Relaxed structures: Y2Pt3NiGe4

In Y2Pt3NiGe4, one Y atom in 6 was replaced by La or Gd. All runs used one cell of 30 atoms, in which the atoms and the lattice relaxed.

Y2Pt3NiGe4 (C222), relaxed in PBEsol (our DFT code) (doubtful: the k-mesh, or the interpolation on it, may be too coarse):
{"group": "C222", "cell": {"a": 5.716, "b": 5.745, "c": 10.679}, "sites": [["Ge", "2c", 0, 0.5, 0.5], ["Ge", "2d", 0, 0, 0.5], ["Ge", "4k", 0.25, 0.25, 0.87], ["Ni", "2a", 0, 0, 0], ["Pt", "2b", 0, 0.5, 0], ["Pt", "4k", 0.25, 0.25, 0.6427], ["Y", "4k", 0.25, 0.25, 0.236]]}

Y2Pt3NiGe4 (C222), relaxed in optB88-vdW (CP2K) (doubtful: the k-mesh, or the interpolation on it, may be too coarse):
{"group": "C222", "cell": {"a": 5.823, "b": 5.859, "c": 10.851}, "sites": [["Ge", "2c", 0, 0.5, 0.5], ["Ge", "2d", 0, 0, 0.5], ["Ge", "4k", 0.25, 0.25, 0.8713], ["Ni", "2a", 0, 0, 0], ["Pt", "2b", 0, 0.5, 0], ["Pt", "4k", 0.25, 0.25, 0.6451], ["Y", "4k", 0.25, 0.25, 0.2351]]}

La substituting for Y in Y2Pt3NiGe4 (C222), 1 in 6, relaxed in PBEsol (our DFT code) (doubtful: the k-mesh, or the interpolation on it, may be too coarse):
30
Lattice="4.1962 4.1896 0 -8.3829 4.18 0 0 0 10.1393" pbc="T T T"
Pt -2.092 6.278 0.001
Ge 2.1 4.188 1.236
Ge -6.268 4.172 1.283
Ge -2.111 4.195 1.283
La 0.002 2.093 2.491
Y -4.187 6.28 2.457
Y 0.004 6.277 2.457
Pt -6.256 4.153 3.718
Pt -2.124 4.213 3.718
Pt 2.1 4.188 3.69
Ge -2.107 2.093 5.075
Ge -4.19 4.183 5.098
Ge 0.001 4.198 5.069
Ge -6.272 6.274 5.075
Ge -2.092 6.278 5.101
Ge -4.184 8.358 5.069
Pt 0.002 2.093 6.426
Pt -4.193 6.281 6.44
Pt 0.009 6.275 6.44
Y -6.293 4.187 7.677
Y -2.086 4.18 7.677
Y 2.1 4.188 7.709
Ge -4.21 2.099 8.851
Ge 0.002 2.093 8.866
Ge -4.169 6.267 8.851
Pt -2.122 2.112 10.114
Ni -4.19 4.183 10.138
Ni -0.016 4.21 10.122
Pt -6.258 6.255 10.114
Ni -4.167 8.346 10.122

La substituting for Y in Y2Pt3NiGe4 (C222), 1 in 6, relaxed in r2SCAN (our DFT code):
30
Lattice="4.2414 4.2356 0 -8.4585 4.2112 0 0 0 10.1155" pbc="T T T"
Pt -2.104 6.337 0.001
Ge 2.125 4.232 1.23
Ge -6.322 4.204 1.271
Ge -2.128 4.234 1.271
La 0.004 2.114 2.492
Y -4.22 6.338 2.466
Y 0.012 6.337 2.466
Pt -6.311 4.187 3.726
Pt 2.125 4.232 3.712
Pt -2.14 4.252 3.726
Ge -2.129 2.114 5.067
Ge -4.225 4.219 5.083
Ge 0.003 4.243 5.062
Ge -6.321 6.325 5.067
Ge -2.104 6.337 5.085
Ge -4.212 8.431 5.062
Pt -4.23 2.106 6.408
Pt 0.004 2.114 6.389
Pt -4.221 6.333 6.408
Y -6.351 4.222 7.648
Y -2.1 4.217 7.648
Y 2.125 4.232 7.67
Ge -4.201 6.325 8.836
Ge -0.008 6.35 8.836
Ge 0.004 2.114 8.852
Pt -2.143 2.128 10.088
Ni -4.225 4.219 10.114
Ni -0.008 4.255 10.096
Pt -6.307 6.311 10.088
Ni -4.201 8.42 10.096

Gd substituting for Y in Y2Pt3NiGe4 (C222), 1 in 6, spin-polarized, relaxed in PBEsol (our DFT code) (doubtful: the k-mesh, or the interpolation on it, may be too coarse):
30
Lattice="4.1479 4.1471 0 -8.3108 4.162 0 0 0 10.2344" pbc="T T T"
Ni -4.158 4.157 0
Pt -2.084 6.231 0
Ge 2.071 4.15 1.295
Ge -6.234 4.159 1.301
Ge -2.082 4.155 1.301
Y -4.155 2.08 2.458
Gd -0.002 2.076 2.475
Y -4.161 6.234 2.458
Pt 2.071 4.15 3.721
Pt -6.226 4.152 3.724
Pt -2.09 4.162 3.724
Ge -2.081 2.08 5.116
Ge -4.158 4.157 5.125
Ge -0.006 4.154 5.114
Ge -6.235 6.234 5.116
Ge -2.084 6.231 5.125
Ge -4.161 8.307 5.114
Pt -0.002 2.076 6.508
Pt -4.163 6.235 6.512
Pt -0.005 6.226 6.512
Y 2.071 4.15 7.781
Y -6.236 4.161 7.776
Y -2.08 4.153 7.776
Ge -0.002 2.076 8.933
Ge -4.157 6.232 8.931
Ge -0.011 6.229 8.931
Pt -2.084 2.081 10.23
Ni -0.006 4.155 10.232
Pt -6.232 6.233 10.23
Ni -4.162 8.306 10.232

Gd substituting for Y in Y2Pt3NiGe4 (C222), 1 in 6, spin-polarized, relaxed in r2SCAN (our DFT code):
30
Lattice="4.2051 4.2035 0 -8.3928 4.1862 0 0 0 10.1776" pbc="T T T"
Ni -4.194 4.192 0
Pt -2.091 6.294 0
Ge -6.292 4.188 1.285
Ge -2.095 4.196 1.285
Ge 2.105 4.201 1.278
Gd 0.003 2.099 2.474
Y -4.191 6.292 2.463
Y 0.009 6.295 2.463
Pt -6.285 4.182 3.727
Pt -2.102 4.202 3.727
Pt 2.105 4.201 3.723
Ge -2.1 2.097 5.089
Ge -4.194 4.192 5.096
Ge 0.004 4.2 5.087
Ge -6.287 6.287 5.089
Ge -2.091 6.294 5.096
Ge -4.186 8.387 5.087
Pt 0.003 2.099 6.448
Pt -4.192 6.292 6.455
Pt 0.01 6.295 6.455
Y -6.295 4.19 7.713
Y -2.092 4.194 7.713
Y 2.105 4.201 7.719
Ge 0.003 2.099 8.892
Ge -4.187 6.292 8.891
Ge 0.005 6.296 8.891
Pt -2.102 2.1 10.172
Ni 0.005 4.199 10.175
Pt -6.285 6.284 10.172
Ni -4.187 8.389 10.175
